Relaxed structures: Mn3Fe3Sn2N2

Biaxial strain was applied to Mn3Fe3Sn2N2 in the (100) plane. Positive strain is tensile. The atoms and the rest of the lattice relaxed, so that the only stress is the imposed one.

Mn3Fe3Sn2N2 (P-4m2), +0.8% biaxial strain in the (100) plane, spin-polarized, relaxed in PBE (VASP):
{"group": "Pmm2", "cell": {"a": 3.886, "b": 3.941, "c": 7.906}, "sites": [["Fe", "1b", 0, 0.5, 0.2525], ["Fe", "1c", 0.5, 0, 0.7482], ["Fe", "1d", 0.5, 0.5, 0.5001], ["Mn", "1b", 0, 0.5, 0.7447], ["Mn", "1c", 0.5, 0, 0.2548], ["Mn", "1d", 0.5, 0.5, 0.9997], ["N", "1d", 0.5, 0.5, 0.2512], ["N", "1d", 0.5, 0.5, 0.7488], ["Sn", "1a", 0, 0, 0.5007], ["Sn", "1a", 0, 0, 0.9993]]}

Mn3Fe3Sn2N2 (P-4m2), +1.6% biaxial strain in the (100) plane, spin-polarized, relaxed in PBE (VASP):
{"group": "Pmm2", "cell": {"a": 3.862, "b": 3.972, "c": 7.969}, "sites": [["Fe", "1b", 0, 0.5, 0.2534], ["Fe", "1c", 0.5, 0, 0.748], ["Fe", "1d", 0.5, 0.5, 0.5002], ["Mn", "1b", 0, 0.5, 0.7437], ["Mn", "1c", 0.5, 0, 0.255], ["Mn", "1d", 0.5, 0.5, 0.9996], ["N", "1d", 0.5, 0.5, 0.2518], ["N", "1d", 0.5, 0.5, 0.7483], ["Sn", "1a", 0, 0, 0.5013], ["Sn", "1a", 0, 0, 0.9987]]}

Mn3Fe3Sn2N2 (P-4m2), +1.6% biaxial strain in the (100) plane, other dimensions held, spin-polarized, relaxed in PBE (VASP):
{"group": "Pmm2", "cell": {"a": 3.91, "b": 3.972, "c": 7.969}, "sites": [["Fe", "1b", 0, 0.5, 0.2536], ["Fe", "1c", 0.5, 0, 0.7471], ["Fe", "1d", 0.5, 0.5, 0.5001], ["Mn", "1b", 0, 0.5, 0.7437], ["Mn", "1c", 0.5, 0, 0.2555], ["Mn", "1d", 0.5, 0.5, 0.9999], ["N", "1d", 0.5, 0.5, 0.2521], ["N", "1d", 0.5, 0.5, 0.7481], ["Sn", "1a", 0, 0, 0.5007], ["Sn", "1a", 0, 0, 0.9993]]}
